InAl4Sb5 (Imm2)

The starting structure is that of AlSb (F-43m), with 1/5 of the Al replaced by In in one ordered arrangement.

Structure relaxed by PBE in the program VASP. Also run on that structure: the hybrid HSE06 (VASP). Relaxed separately: the machine-learned potential PET-OMat-S.

Computing times, on virtual CPUs of a shared server
Method | k-points | One run
PBE (VASP) | 6×6×6 | 4 min on 1 CPU
HSE06 (VASP) | 3×3×3 | 6.7 min on 4 CPUs
PET-OMat-S | n/a | under 1 s on 1 CPU
One run is the wall time to compute the 10-atom cell from scratch, at fixed geometry with those k-points, plus any analysis of its bands, orbitals and charges, which differs between methods.

Spin-orbit coupling is left out of the properties listed below, though the crystal holds Sb.

The crystal is orthorhombic (Imm2). Its primitive cell in JSON:
{"lattice_angstrom": [[-4.4629, 0.0, 0.0], [0.0, 0.0, -6.3036], [2.2314, -11.1511, -3.1518]], "species": ["Al", "Al", "Al", "Al", "In", "Sb", "Sb", "Sb", "Sb", "Sb"], "fractional": [[0.3974, 0.6033, 0.7947], [0.7977, 0.2013, 0.5955], [0.2023, 0.7968, 0.4045], [0.6026, 0.3981, 0.2053], [0.0, 0.0, 0.0], [0.8945, 0.8484, 0.7891], [0.3, 0.4444, 0.6], [0.7, 0.0444, 0.4], [0.1055, 0.6375, 0.2109], [0.5, 0.2758, 0.0]]}

Property | Method and value
Band gap (eV) | PBE gives 0.79, HSE06 gives 1.57
Formation energy (eV/atom) | PBE gives −0.153, PET-OMat-S gives −0.134
Volume per atom (Å³) | PBE gives 31.37, PET-OMat-S gives 31.37
Bulk modulus (GPa) | PBE gives 47, PET-OMat-S gives 45

In PBE the gap is direct; the valence edge is mainly Sb p; the conduction edge is mainly Sb s and Al s.

At 0 K, PBE finds no imaginary vibration at the zone centre.